Relaxed structures: In4Ga2Se5S

Biaxial strain was applied to a sheet of In4Ga2Se5S in its plane. Positive strain is tensile. Only the atoms relaxed in the strained cells.

A sheet of In4Ga2Se5S, -1.5% biaxial strain in its plane, relaxed in PBEsol (VASP):
12
Lattice="-10.121 0.0007 0 0.7201 -3.7502 0 0 0 18.3174" pbc="T T F"
Se -0.785 -2.095 6.465
Se -7.136 -3.315 6.625
Se -4.402 -0.845 6.656
Ga -6.498 -1.248 7.8
In -0.024 -0.005 7.824
In -2.883 -2.498 8.012
In -6.517 -1.251 10.413
Ga -2.823 -2.486 10.625
In -0.076 -0.015 10.581
Se -4.255 -0.817 11.728
S -0.842 -2.106 11.753
Se -7.23 -3.333 11.851

A sheet of In4Ga2Se5S, -0.75% biaxial strain in its plane, relaxed in PBEsol (VASP):
12
Lattice="-10.1981 0.0007 0 0.7256 -3.7787 0 0 0 18.3174" pbc="T T F"
Se -0.787 -2.11 6.478
Se -7.186 -3.339 6.645
Se -4.441 -0.853 6.667
Ga -6.546 -1.257 7.809
In -0.022 -0.004 7.821
In -2.908 -2.517 8.004
In -6.565 -1.261 10.423
Ga -2.844 -2.505 10.617
In -0.08 -0.015 10.58
S -0.852 -2.123 11.735
Se -4.281 -0.822 11.713
Se -7.29 -3.359 11.84

A sheet of In4Ga2Se5S, +0.75% biaxial strain in its plane, relaxed in PBEsol (VASP):
12
Lattice="-10.3522 0.0007 0 0.7366 -3.8358 0 0 0 18.3174" pbc="T T F"
Se -0.793 -2.141 6.504
Se -7.287 -3.388 6.685
Se -4.52 -0.868 6.69
Ga -6.642 -1.275 7.829
In -0.017 -0.003 7.816
In -2.957 -2.556 7.986
In -6.66 -1.279 10.444
Ga -2.886 -2.543 10.601
In -0.088 -0.017 10.578
S -0.871 -2.156 11.699
Se -4.332 -0.832 11.683
Se -7.411 -3.412 11.816

A sheet of In4Ga2Se5S, +1.5% biaxial strain in its plane, relaxed in PBEsol (VASP):
12
Lattice="-10.4293 0.0007 0 0.7421 -3.8644 0 0 0 18.3174" pbc="T T F"
Se -0.796 -2.156 6.516
Se -7.337 -3.412 6.706
Se -4.56 -0.876 6.702
Ga -6.689 -1.284 7.84
In -0.015 -0.003 7.813
In -2.982 -2.576 7.976
In -6.707 -1.288 10.456
Ga -2.908 -2.562 10.592
In -0.092 -0.018 10.576
S -0.881 -2.173 11.68
Se -4.357 -0.837 11.668
Se -7.472 -3.438 11.805
